Computed properties of NaAcTe2 (P63/mmc)

This crystal was built from CsAcTe2 (P63/mmc) by replacing Cs by Na.

Method
Structure relaxed by r2SCAN in our DFT code. Also run on that structure: the hybrid HSE06 (VASP) and PBEsol+SOC (VASP). Relaxed separately: PBEsol (our DFT code).

Computing times, on virtual CPUs of a shared AMD EPYC server
Method | k-points | One run
r2SCAN (our DFT code) | 6×6×2 | 53 s on 1 CPU
PBEsol (our DFT code) | 6×6×2 | 34 s on 1 CPU
PBEsol+SOC (VASP) | 6×6×2 | not given
MVS (VASP) | 6×6×2 | not given
DD-PBE0 (VASP) | 3×3×1 | not given
HSE06 (VASP) | 3×3×1 | not given
One run is the wall time to compute the 8-atom cell from scratch, at fixed geometry with those k-points, plus any analysis of its bands, orbitals and charges, which differs between methods. One run of DD-PBE0 (VASP) leaves out the run for its permittivity.

Structure
The crystal is hexagonal (P63/mmc). Its primitive cell in fractional coordinates:
a, b, c = 4.742, 4.742, 15.787 Å; α, β, γ = 90°, 90°, 120°
Te 0.3333 0.6667 0.6204
Te 0.6667 0.3333 0.3796
Te 0.6667 0.3333 0.1204
Te 0.3333 0.6667 0.8796
Na 0.3333 0.6667 0.25
Na 0.6667 0.3333 0.75
Ac 0 0 0
Ac 0 0 0.5

Na has 6 Te at 3.42 Å; Ac has 6 Te at 3.33 Å.

Properties
Property | Method and value
Band gap (eV) | r2SCAN gives 1.88, HSE06 gives 2.16, PBEsol gives 1.33, PBEsol+SOC gives 1.33
Formation energy (eV/atom) | r2SCAN gives −1.637, PBEsol gives −1.328
Volume per atom (Å³) | r2SCAN gives 38.43, PBEsol gives 36.72
Mean static permittivity | r2SCAN gives 14.7, PBEsol gives 15.5
Bulk modulus (GPa) | PBEsol gives 27
Harmonic-mean electron mass (m_e) | r2SCAN gives 0.491, PBEsol gives 0.445
Harmonic-mean hole mass (m_e) | r2SCAN gives 0.58, PBEsol gives 0.51
Long-wavelength refractive index | r2SCAN gives 2.39, PBEsol gives 2.61
Shear modulus (GPa) | PBEsol gives 9

In r2SCAN the gap is indirect; the valence edge is mainly Te p; the conduction edge is mainly Ac d. r2SCAN+D4+SOC in our DFT code has no result, as its dispersion term jumps near this geometry.

Stability
At 0 K, r2SCAN finds no imaginary vibration at the zone centre.